Relaxed structures: ZnMnS2

Superlattices of ZnMnS2 and ZnMnSe2 were built with (0001) interfaces. Each has n planes of S and then n of Se, and n was varied. Each stands free: its atoms and lattice relaxed, so the two kinds of layer share one in-plane lattice. The two pure crystals are given unstrained, in the same structure.

ZnMnSeS (P3m1), 2 + 2 superlattice, spin-polarized, relaxed in PBE (VASP):
{"group": "P3m1", "cell": {"a": 4.011, "c": 13.204}, "sites": [["Mn", "1a", 0, 0, 0.235], ["Mn", "1b", "1/3", "2/3", 0.5061], ["S", "1a", 0, 0, 0.9443], ["S", "1b", "1/3", "2/3", 0.1773], ["Se", "1a", 0, 0, 0.4294], ["Se", "1b", "1/3", "2/3", 0.6984], ["Zn", "1a", 0, 0, 0.7653], ["Zn", "1b", "1/3", "2/3", 0.9981]]}

ZnMnSeS (P3m1), 4 + 4 superlattice, spin-polarized, relaxed in PBE (VASP):
{"group": "P3m1", "cell": {"a": 4.014, "c": 26.378}, "sites": [["Mn", "1a", 0, 0, 0.112], ["Mn", "1a", 0, 0, 0.6357], ["Mn", "1b", "1/3", "2/3", 0.2477], ["Mn", "1b", "1/3", "2/3", 0.7577], ["S", "1a", 0, 0, 0.7276], ["S", "1a", 0, 0, 0.9666], ["S", "1b", "1/3", "2/3", 0.0832], ["S", "1b", "1/3", "2/3", 0.8495], ["Se", "1a", 0, 0, 0.2093], ["Se", "1a", 0, 0, 0.4714], ["Se", "1b", "1/3", "2/3", 0.3439], ["Se", "1b", "1/3", "2/3", 0.5979], ["Zn", "1a", 0, 0, 0.3772], ["Zn", "1a", 0, 0, 0.8769], ["Zn", "1b", "1/3", "2/3", 0.5038], ["Zn", "1b", "1/3", "2/3", 0.9935]]}

ZnMnSe2 (P3m1), spin-polarized, relaxed in PBE (VASP):
{"group": "P3m1", "cell": {"a": 4.117, "c": 13.527}, "sites": [["Mn", "1a", 0, 0, 0.2479], ["Mn", "1c", "2/3", "1/3", 0.5052], ["Se", "1a", 0, 0, 0.4371], ["Se", "1a", 0, 0, 0.9381], ["Se", "1c", "2/3", "1/3", 0.1814], ["Se", "1c", "2/3", "1/3", 0.6933], ["Zn", "1a", 0, 0, 0.7539], ["Zn", "1c", "2/3", "1/3", 0.9972]]}
